Relaxed structures: NaAg2

In NaAg2, every Ag atom was replaced by Zn, Au or Hg. Each began in the structure of NaAg2, and the atoms and the lattice relaxed within its symmetry.

NaAg2 (Fd-3m), relaxed in PBEsol (VASP):
{"group": "Fd-3m", "origin": 2, "cell": {"a": 7.846}, "sites": [["Ag", "16d", 0, 0, 0.5], ["Na", "8a", 0.125, 0.125, 0.125]]}

NaAg2 (Fd-3m), relaxed in LDA (GPAW):
{"group": "Fd-3m", "origin": 2, "cell": {"a": 7.718}, "sites": [["Ag", "16d", 0, 0, 0.5], ["Na", "8a", 0.125, 0.125, 0.125]]}

NaZn2 (Fd-3m), relaxed in LDA (GPAW):
{"group": "Fd-3m", "origin": 2, "cell": {"a": 7.399}, "sites": [["Na", "8a", 0.125, 0.125, 0.125], ["Zn", "16d", 0, 0, 0.5]]}

NaAu2 (Fd-3m), relaxed in PBEsol (VASP):
{"group": "Fd-3m", "origin": 2, "cell": {"a": 7.797}, "sites": [["Au", "16d", 0, 0, 0.5], ["Na", "8a", 0.125, 0.125, 0.125]]}

NaAu2 (Fd-3m), relaxed in LDA (GPAW):
{"group": "Fd-3m", "origin": 2, "cell": {"a": 7.752}, "sites": [["Au", "16d", 0, 0, 0.5], ["Na", "8a", 0.125, 0.125, 0.125]]}

NaHg2 (Fd-3m), unstable to distortion according to a learned potential, relaxed in PBEsol (VASP):
{"group": "Fd-3m", "origin": 2, "cell": {"a": 8.453}, "sites": [["Hg", "16d", 0, 0, 0.5], ["Na", "8a", 0.125, 0.125, 0.125]]}

NaHg2 (Fd-3m), unstable to distortion according to a learned potential, relaxed in LDA (GPAW):
{"group": "Fd-3m", "origin": 2, "cell": {"a": 8.281}, "sites": [["Hg", "16d", 0, 0, 0.5], ["Na", "8a", 0.125, 0.125, 0.125]]}

NaHg2 (Fd-3m), held on the lattice of NaAg2, relaxed in PBEsol (VASP):
{"group": "Fd-3m", "origin": 2, "cell": {"a": 7.846}, "sites": [["Hg", "16d", 0, 0, 0.5], ["Na", "8a", 0.125, 0.125, 0.125]]}

NaHg2 (Fd-3m), held on the lattice of NaAg2, relaxed in LDA (GPAW):
{"group": "Fd-3m", "origin": 2, "cell": {"a": 7.718}, "sites": [["Hg", "16d", 0, 0, 0.5], ["Na", "8a", 0.125, 0.125, 0.125]]}
